Relaxed structures: Zr2PtGa2

One point defect at a time was put into Zr2PtGa2: Zr-on-Ga antisite; Pt vacancy; H interstitial. The perfect cell has 30 atoms. Its lattice was held, and the atoms relaxed.

Zr2PtGa2 (P4/mbm), relaxed in r2SCAN+D3(BJ)+SOC:
{"group": "P4/mbm", "cell": {"a": 6.481, "c": 4.175}, "sites": [["Ga", "4h", 0.1348, 0.3652, 0.5], ["Pt", "2b", 0, 0, 0.5], ["Zr", "4g", 0.1723, 0.6723, 0]]}

A neutral Zr-on-Ga antisite in Zr2PtGa2 (P4/mbm), 30-atom cell, relaxed in r2SCAN:
{"group": "Amm2", "cell": {"a": 12.603, "b": 9.211, "c": 9.211}, "sites": [["Ga", "2a", 0, 0, 0.1134], ["Ga", "4c", 0.3304, 0, 0.1408], ["Ga", "4c", 0.3396, 0, 0.8725], ["Ga", "4d", 0, 0.1328, 0.5258], ["Ga", "8f", 0.3353, 0.1356, 0.4896], ["Pt", "4d", 0, 0.2247, 0.264], ["Pt", "8f", 0.3373, 0.2453, 0.7446], ["Zr", "2a", 0, 0, 0.8216], ["Zr", "2b", 0.5, 0, 0.3259], ["Zr", "2b", 0.5, 0, 0.6695], ["Zr", "4c", 0.1582, 0, 0.3314], ["Zr", "4c", 0.1862, 0, 0.6679], ["Zr", "4e", 0.5, 0.1713, 0.0061], ["Zr", "8f", 0.1675, 0.1709, 0.004]]}

A neutral Zr-on-Ga antisite in Zr2PtGa2 (P4/mbm), 30-atom cell, relaxed in PBEsol:
{"group": "Amm2", "cell": {"a": 12.441, "b": 9.173, "c": 9.173}, "sites": [["Ga", "2a", 0, 0, 0.1133], ["Ga", "4c", 0.3303, 0, 0.1405], ["Ga", "4c", 0.3393, 0, 0.8726], ["Ga", "4d", 0, 0.1325, 0.5248], ["Ga", "8f", 0.3353, 0.1352, 0.4904], ["Pt", "4d", 0, 0.2253, 0.263], ["Pt", "8f", 0.337, 0.2455, 0.7452], ["Zr", "2a", 0, 0, 0.8229], ["Zr", "2b", 0.5, 0, 0.3259], ["Zr", "2b", 0.5, 0, 0.6696], ["Zr", "4c", 0.1585, 0, 0.3311], ["Zr", "4c", 0.1853, 0, 0.6679], ["Zr", "4e", 0.5, 0.1712, 0.0062], ["Zr", "8f", 0.1675, 0.1711, 0.0035]]}

A neutral Zr-on-Ga antisite in Zr2PtGa2 (P4/mbm), 30-atom cell, relaxed in r2SCAN+D3(BJ)+SOC:
{"group": "Amm2", "cell": {"a": 12.525, "b": 9.165, "c": 9.165}, "sites": [["Ga", "2a", 0, 0, 0.1132], ["Ga", "4c", 0.3305, 0, 0.1403], ["Ga", "4c", 0.3394, 0, 0.8726], ["Ga", "4d", 0, 0.1327, 0.5253], ["Ga", "8f", 0.3353, 0.1352, 0.4902], ["Pt", "4d", 0, 0.2247, 0.2634], ["Pt", "8f", 0.3369, 0.2456, 0.745], ["Zr", "2a", 0, 0, 0.8217], ["Zr", "2b", 0.5, 0, 0.3257], ["Zr", "2b", 0.5, 0, 0.6698], ["Zr", "4c", 0.1585, 0, 0.331], ["Zr", "4c", 0.1856, 0, 0.6682], ["Zr", "4e", 0.5, 0.1716, 0.0059], ["Zr", "8f", 0.1675, 0.1713, 0.0038]]}

A neutral Pt vacancy in Zr2PtGa2 (P4/mbm), 30-atom cell, relaxed in r2SCAN:
{"group": "P4/m", "cell": {"a": 6.513, "c": 12.603}, "sites": [["Ga", "4j", 0.1289, 0.3512, 0], ["Ga", "8l", 0.1348, 0.3642, 0.3331], ["Pt", "1c", 0.5, 0.5, 0], ["Pt", "2g", 0, 0, 0.3186], ["Pt", "2h", 0.5, 0.5, 0.3355], ["Zr", "4k", 0.1723, 0.6698, 0.5], ["Zr", "8l", 0.1761, 0.6653, 0.1657]]}

A neutral Pt vacancy in Zr2PtGa2 (P4/mbm), 30-atom cell, relaxed in PBEsol:
{"group": "P4/m", "cell": {"a": 6.486, "c": 12.441}, "sites": [["Ga", "4j", 0.1273, 0.3491, 0], ["Ga", "8l", 0.1345, 0.3644, 0.3332], ["Pt", "1c", 0.5, 0.5, 0], ["Pt", "2g", 0, 0, 0.3205], ["Pt", "2h", 0.5, 0.5, 0.3362], ["Zr", "4k", 0.1717, 0.6704, 0.5], ["Zr", "8l", 0.1762, 0.6649, 0.1661]]}

A neutral Pt vacancy in Zr2PtGa2 (P4/mbm), 30-atom cell, relaxed in r2SCAN+D3(BJ)+SOC:
{"group": "P4/m", "cell": {"a": 6.481, "c": 12.525}, "sites": [["Ga", "4j", 0.1277, 0.3502, 0], ["Ga", "8l", 0.1344, 0.3645, 0.3331], ["Pt", "1c", 0.5, 0.5, 0], ["Pt", "2g", 0, 0, 0.3194], ["Pt", "2h", 0.5, 0.5, 0.3355], ["Zr", "4k", 0.1723, 0.6703, 0.5], ["Zr", "8l", 0.1765, 0.6653, 0.1656]]}

A neutral H interstitial in Zr2PtGa2 (P4/mbm), 30-atom cell, relaxed in r2SCAN:
{"group": "P4/m", "cell": {"a": 6.513, "c": 12.603}, "sites": [["Ga", "4k", 0.1352, 0.6348, 0.5], ["Ga", "8l", 0.1357, 0.634, 0.1672], ["H", "1a", 0, 0, 0], ["Pt", "1b", 0, 0, 0.5], ["Pt", "1d", 0.5, 0.5, 0.5], ["Pt", "2g", 0, 0, 0.1611], ["Pt", "2h", 0.5, 0.5, 0.1651], ["Zr", "4j", 0.1731, 0.3312, 0], ["Zr", "8l", 0.1714, 0.3281, 0.3336]]}

A neutral H interstitial in Zr2PtGa2 (P4/mbm), 30-atom cell, relaxed in PBEsol:
{"group": "P4/m", "cell": {"a": 6.486, "c": 12.441}, "sites": [["Ga", "4k", 0.1349, 0.6344, 0.5], ["Ga", "8l", 0.1352, 0.6338, 0.1672], ["H", "1a", 0, 0, 0], ["Pt", "1b", 0, 0, 0.5], ["Pt", "1d", 0.5, 0.5, 0.5], ["Pt", "2g", 0, 0, 0.1619], ["Pt", "2h", 0.5, 0.5, 0.1652], ["Zr", "4j", 0.1729, 0.3309, 0], ["Zr", "8l", 0.1713, 0.3278, 0.3335]]}

A neutral H interstitial in Zr2PtGa2 (P4/mbm), 30-atom cell, relaxed in r2SCAN+D3(BJ)+SOC:
{"group": "P4/m", "cell": {"a": 6.481, "c": 12.525}, "sites": [["Ga", "4k", 0.1348, 0.6345, 0.5], ["Ga", "8l", 0.1353, 0.6337, 0.1672], ["H", "1a", 0, 0, 0], ["Pt", "1b", 0, 0, 0.5], ["Pt", "1d", 0.5, 0.5, 0.5], ["Pt", "2g", 0, 0, 0.1614], ["Pt", "2h", 0.5, 0.5, 0.1651], ["Zr", "4j", 0.1734, 0.3311, 0], ["Zr", "8l", 0.1716, 0.3279, 0.3336]]}
